Relaxed structures: PbO2

Shear strain was applied to PbO2 between [001] and [100]. The strain is the decrease of the right angle between them, in hundredths of a radian. Only the atoms relaxed in the strained cells.

PbO2 (Pbcn), +1.2% shear strain between [001] and [100], relaxed in r2SCAN (our DFT code):
{"group": "P2/c", "cell": {"a": 5.045, "b": 5.949, "c": 5.479, "beta": 90.69}, "sites": [["O", "4g", 0.2325, 0.0962, 0.4285], ["O", "4g", 0.2678, 0.4046, 0.9269], ["Pb", "2e", 0, 0.178, 0.75], ["Pb", "2f", 0.5, 0.32, 0.25]]}

PbO2 (Pbcn), +1.2% shear strain between [001] and [100], relaxed in PBEsol (our DFT code):
{"group": "P2/c", "cell": {"a": 5.067, "b": 5.932, "c": 5.478, "beta": 90.69}, "sites": [["O", "4g", 0.2351, 0.0918, 0.4316], ["O", "4g", 0.2652, 0.409, 0.9298], ["Pb", "2e", 0, 0.1806, 0.75], ["Pb", "2f", 0.5, 0.3174, 0.25]]}

PbO2 (Pbcn), +1.2% shear strain between [001] and [100], relaxed in HSE06 (our DFT code):
{"group": "P2/c", "cell": {"a": 4.986, "b": 5.964, "c": 5.437, "beta": 90.69}, "sites": [["O", "4g", 0.2306, 0.1012, 0.4264], ["O", "4g", 0.2697, 0.3993, 0.9249], ["Pb", "2e", 0, 0.1737, 0.75], ["Pb", "2f", 0.5, 0.3241, 0.25]]}

PbO2 (Pbcn), +2.4% shear strain between [001] and [100], relaxed in r2SCAN (our DFT code):
{"group": "P2/c", "cell": {"a": 5.046, "b": 5.949, "c": 5.479, "beta": 91.38}, "sites": [["O", "4g", 0.2327, 0.0965, 0.4294], ["O", "4g", 0.2678, 0.405, 0.9262], ["Pb", "2e", 0, 0.1771, 0.75], ["Pb", "2f", 0.5, 0.3189, 0.25]]}

PbO2 (Pbcn), +2.4% shear strain between [001] and [100], relaxed in PBEsol (our DFT code):
{"group": "P2/c", "cell": {"a": 5.067, "b": 5.932, "c": 5.478, "beta": 91.38}, "sites": [["O", "4g", 0.2353, 0.0922, 0.4325], ["O", "4g", 0.2653, 0.4095, 0.9291], ["Pb", "2e", 0, 0.1797, 0.75], ["Pb", "2f", 0.5, 0.3163, 0.25]]}

PbO2 (Pbcn), +2.4% shear strain between [001] and [100], relaxed in HSE06 (our DFT code):
{"group": "P2/c", "cell": {"a": 4.986, "b": 5.964, "c": 5.438, "beta": 91.38}, "sites": [["O", "4g", 0.2307, 0.1015, 0.4272], ["O", "4g", 0.2698, 0.3996, 0.9243], ["Pb", "2e", 0, 0.1727, 0.75], ["Pb", "2f", 0.5, 0.323, 0.25]]}

PbO2 (Pbcn), +3.6% shear strain between [001] and [100], relaxed in r2SCAN (our DFT code):
{"group": "P2/c", "cell": {"a": 5.046, "b": 5.949, "c": 5.48, "beta": 92.06}, "sites": [["O", "4g", 0.233, 0.0968, 0.4304], ["O", "4g", 0.2678, 0.4054, 0.9255], ["Pb", "2e", 0, 0.1762, 0.75], ["Pb", "2f", 0.5, 0.3179, 0.25]]}

PbO2 (Pbcn), +3.6% shear strain between [001] and [100], relaxed in PBEsol (our DFT code):
{"group": "P2/c", "cell": {"a": 5.067, "b": 5.932, "c": 5.479, "beta": 92.06}, "sites": [["O", "4g", 0.2356, 0.0925, 0.4336], ["O", "4g", 0.2653, 0.41, 0.9284], ["Pb", "2e", 0, 0.1787, 0.75], ["Pb", "2f", 0.5, 0.3152, 0.25]]}

PbO2 (Pbcn), +3.6% shear strain between [001] and [100], relaxed in GAM (VASP):
{"group": "P2/c", "cell": {"a": 5.106, "b": 6.131, "c": 5.618, "beta": 92.06}, "sites": [["O", "4g", 0.233, 0.1, 0.4292], ["O", "4g", 0.2675, 0.4018, 0.9246], ["Pb", "2e", 0, 0.1712, 0.75], ["Pb", "2f", 0.5, 0.3232, 0.25]]}

PbO2 (Pbcn), +3.6% shear strain between [001] and [100], relaxed in HSE06 (our DFT code):
{"group": "P2/c", "cell": {"a": 4.987, "b": 5.964, "c": 5.438, "beta": 92.06}, "sites": [["O", "4g", 0.231, 0.1017, 0.4281], ["O", "4g", 0.2698, 0.3999, 0.9237], ["Pb", "2e", 0, 0.1717, 0.75], ["Pb", "2f", 0.5, 0.3218, 0.25]]}
